Relaxed structures: NaIrSSe

In NaIrSSe, every Ir atom was replaced by Rh or Sb. Each began in the structure of NaIrSSe, and the atoms and the lattice relaxed within its symmetry.

NaIrSSe (R3m), relaxed in PBEsol (Quantum ESPRESSO):
{"group": "R3m", "cell": {"a": 3.72, "c": 19.215}, "sites": [["Ir", "3a", 0, 0, 0.1792], ["Na", "3a", 0, 0, 0.0002], ["S", "3a", 0, 0, 0.5696], ["Se", "3a", 0, 0, 0.7815]]}

NaIrSSe (R3m), relaxed in LDA (GPAW):
{"group": "R3m", "cell": {"a": 3.688, "c": 18.909}, "sites": [["Ir", "3a", 0, 0, 0.8206], ["Na", "3a", 0, 0, 0.9998], ["S", "3a", 0, 0, 0.4298], ["Se", "3a", 0, 0, 0.2194]]}

NaRhSSe (R3m), relaxed in PBEsol (Quantum ESPRESSO):
{"group": "R3m", "cell": {"a": 3.682, "c": 19.384}, "sites": [["Na", "3a", 0, 0, 0.0003], ["Rh", "3a", 0, 0, 0.1789], ["S", "3a", 0, 0, 0.5704], ["Se", "3a", 0, 0, 0.7808]]}

NaRhSSe (R3m), relaxed in LDA (GPAW):
{"group": "R3m", "cell": {"a": 3.654, "c": 19.075}, "sites": [["Na", "3a", 0, 0, 0.9996], ["Rh", "3a", 0, 0, 0.8209], ["S", "3a", 0, 0, 0.4288], ["Se", "3a", 0, 0, 0.2202]]}

NaSbSSe (R3m), relaxed in r2SCAN (VASP):
{"group": "R3m", "cell": {"a": 4.006, "c": 21.276}, "sites": [["Na", "3a", 0, 0, 0.9987], ["S", "3a", 0, 0, 0.4148], ["Sb", "3a", 0, 0, 0.8216], ["Se", "3a", 0, 0, 0.2344]]}

NaSbSSe (R3m), relaxed in PBEsol (Quantum ESPRESSO):
{"group": "R3m", "cell": {"a": 3.981, "c": 21.172}, "sites": [["Na", "3a", 0, 0, 0.0011], ["S", "3a", 0, 0, 0.5851], ["Sb", "3a", 0, 0, 0.1786], ["Se", "3a", 0, 0, 0.7656]]}

NaSbSSe (R3m), relaxed in LDA (GPAW):
{"group": "R3m", "cell": {"a": 3.939, "c": 20.841}, "sites": [["Na", "3a", 0, 0, 0.9987], ["S", "3a", 0, 0, 0.414], ["Sb", "3a", 0, 0, 0.8215], ["Se", "3a", 0, 0, 0.2354]]}

NaSbSSe (R3m), held on the lattice of NaIrSSe, relaxed in r2SCAN (VASP):
{"group": "R3m", "cell": {"a": 3.726, "c": 19.381}, "sites": [["Na", "3a", 0, 0, 0.9973], ["S", "3a", 0, 0, 0.4089], ["Sb", "3a", 0, 0, 0.8216], ["Se", "3a", 0, 0, 0.2418]]}

NaSbSSe (R3m), held on the lattice of NaIrSSe, relaxed in PBEsol (Quantum ESPRESSO):
{"group": "R3m", "cell": {"a": 3.72, "c": 19.207}, "sites": [["Na", "3a", 0, 0, 0.9975], ["S", "3a", 0, 0, 0.4087], ["Sb", "3a", 0, 0, 0.8214], ["Se", "3a", 0, 0, 0.2421]]}

NaSbSSe (R3m), held on the lattice of NaIrSSe, relaxed in LDA (GPAW):
{"group": "R3m", "cell": {"a": 3.688, "c": 18.899}, "sites": [["Na", "3a", 0, 0, 0.0026], ["S", "3a", 0, 0, 0.5918], ["Sb", "3a", 0, 0, 0.1787], ["Se", "3a", 0, 0, 0.7573]]}
